Relaxed structures: LaYPt2

In LaYPt2, every Y atom was replaced by Sc, Nd or Lu. Each began in the structure of LaYPt2, and the atoms and the lattice relaxed within its symmetry.

LaYPt2 (Amm2), relaxed in BEEF-vdW (VASP):
{"group": "Amm2", "cell": {"a": 4.601, "b": 3.878, "c": 10.917}, "sites": [["La", "2a", 0, 0, 0.0005], ["Pt", "2a", 0, 0, 0.73], ["Pt", "2b", 0.5, 0, 0.5485], ["Y", "2b", 0.5, 0, 0.2731]]}

LaScPt2 (Amm2), relaxed in PBEsol (our DFT code):
{"group": "Amm2", "cell": {"a": 4.464, "b": 3.664, "c": 10.422}, "sites": [["La", "2a", 0, 0, 0.9965], ["Pt", "2a", 0, 0, 0.7284], ["Pt", "2b", 0.5, 0, 0.5551], ["Sc", "2b", 0.5, 0, 0.2721]]}

LaScPt2 (Amm2), relaxed in BEEF-vdW (VASP):
{"group": "Amm2", "cell": {"a": 4.56, "b": 3.741, "c": 10.635}, "sites": [["La", "2a", 0, 0, 0.9981], ["Pt", "2a", 0, 0, 0.7304], ["Pt", "2b", 0.5, 0, 0.5517], ["Sc", "2b", 0.5, 0, 0.2719]]}

LaScPt2 (Amm2), relaxed in r2SCAN+SOC (our DFT code):
{"group": "Amm2", "cell": {"a": 4.472, "b": 3.733, "c": 10.512}, "sites": [["La", "2a", 0, 0, 0.996], ["Pt", "2a", 0, 0, 0.728], ["Pt", "2b", 0.5, 0, 0.556], ["Sc", "2b", 0.5, 0, 0.2722]]}

LaScPt2 (Amm2), relaxed in HSE06 (our DFT code):
{"group": "Amm2", "cell": {"a": 4.55, "b": 3.688, "c": 10.481}, "sites": [["La", "2a", 0, 0, 0.9969], ["Pt", "2a", 0, 0, 0.7275], ["Pt", "2b", 0.5, 0, 0.5565], ["Sc", "2b", 0.5, 0, 0.2712]]}

LaScPt2 (Amm2), relaxed in HISS (our DFT code):
{"group": "Amm2", "cell": {"a": 4.568, "b": 3.684, "c": 10.472}, "sites": [["La", "2a", 0, 0, 0.9968], ["Pt", "2a", 0, 0, 0.727], ["Pt", "2b", 0.5, 0, 0.5574], ["Sc", "2b", 0.5, 0, 0.2709]]}

LaLuPt2 (Amm2), relaxed in PBEsol (our DFT code):
{"group": "Amm2", "cell": {"a": 4.474, "b": 3.77, "c": 10.575}, "sites": [["La", "2a", 0, 0, 0.9984], ["Lu", "2b", 0.5, 0, 0.2736], ["Pt", "2a", 0, 0, 0.7279], ["Pt", "2b", 0.5, 0, 0.5523]]}

LaLuPt2 (Amm2), relaxed in BEEF-vdW (VASP):
{"group": "Amm2", "cell": {"a": 4.579, "b": 3.841, "c": 10.829}, "sites": [["La", "2a", 0, 0, 0.9998], ["Lu", "2b", 0.5, 0, 0.2733], ["Pt", "2a", 0, 0, 0.7299], ["Pt", "2b", 0.5, 0, 0.5492]]}

LaLuPt2 (Amm2), relaxed in r2SCAN+SOC (our DFT code):
{"group": "Amm2", "cell": {"a": 4.492, "b": 3.826, "c": 10.668}, "sites": [["La", "2a", 0, 0, 0.9978], ["Lu", "2b", 0.5, 0, 0.2733], ["Pt", "2a", 0, 0, 0.7275], ["Pt", "2b", 0.5, 0, 0.5535]]}

LaLuPt2 (Amm2), relaxed in HSE06 (our DFT code):
{"group": "Amm2", "cell": {"a": 4.558, "b": 3.819, "c": 10.653}, "sites": [["La", "2a", 0, 0, 0.9988], ["Lu", "2b", 0.5, 0, 0.2734], ["Pt", "2a", 0, 0, 0.7264], ["Pt", "2b", 0.5, 0, 0.5536]]}

LaLuPt2 (Amm2), relaxed in HISS (our DFT code):
{"group": "Amm2", "cell": {"a": 4.574, "b": 3.814, "c": 10.648}, "sites": [["La", "2a", 0, 0, 0.9987], ["Lu", "2b", 0.5, 0, 0.273], ["Pt", "2a", 0, 0, 0.7259], ["Pt", "2b", 0.5, 0, 0.5545]]}

LaScPt2 (Amm2), held on the lattice of LaYPt2, relaxed in r2SCAN (our DFT code):
{"group": "Amm2", "cell": {"a": 4.524, "b": 3.878, "c": 10.804}, "sites": [["La", "2a", 0, 0, 0.9967], ["Pt", "2a", 0, 0, 0.7284], ["Pt", "2b", 0.5, 0, 0.5575], ["Sc", "2b", 0.5, 0, 0.2695]]}

LaScPt2 (Amm2), held on the lattice of LaYPt2, relaxed in PBEsol (our DFT code):
{"group": "Amm2", "cell": {"a": 4.489, "b": 3.823, "c": 10.676}, "sites": [["La", "2a", 0, 0, 0.9968], ["Pt", "2a", 0, 0, 0.7276], ["Pt", "2b", 0.5, 0, 0.558], ["Sc", "2b", 0.5, 0, 0.2698]]}

LaScPt2 (Amm2), held on the lattice of LaYPt2, relaxed in BEEF-vdW (VASP):
{"group": "Amm2", "cell": {"a": 4.601, "b": 3.877, "c": 10.917}, "sites": [["La", "2a", 0, 0, 0.9989], ["Pt", "2a", 0, 0, 0.7302], ["Pt", "2b", 0.5, 0, 0.5526], ["Sc", "2b", 0.5, 0, 0.2704]]}

LaScPt2 (Amm2), held on the lattice of LaYPt2, relaxed in r2SCAN+SOC (our DFT code):
{"group": "Amm2", "cell": {"a": 4.509, "b": 3.884, "c": 10.792}, "sites": [["La", "2a", 0, 0, 0.9959], ["Pt", "2a", 0, 0, 0.7271], ["Pt", "2b", 0.5, 0, 0.5598], ["Sc", "2b", 0.5, 0, 0.2693]]}

LaScPt2 (Amm2), held on the lattice of LaYPt2, relaxed in HSE06 (our DFT code):
{"group": "Amm2", "cell": {"a": 4.588, "b": 3.852, "c": 10.727}, "sites": [["La", "2a", 0, 0, 0.9972], ["Pt", "2a", 0, 0, 0.7264], ["Pt", "2b", 0.5, 0, 0.5598], ["Sc", "2b", 0.5, 0, 0.2686]]}

LaScPt2 (Amm2), held on the lattice of LaYPt2, relaxed in HISS (our DFT code):
{"group": "Amm2", "cell": {"a": 4.605, "b": 3.853, "c": 10.729}, "sites": [["La", "2a", 0, 0, 0.9971], ["Pt", "2a", 0, 0, 0.7259], ["Pt", "2b", 0.5, 0, 0.5609], ["Sc", "2b", 0.5, 0, 0.2682]]}
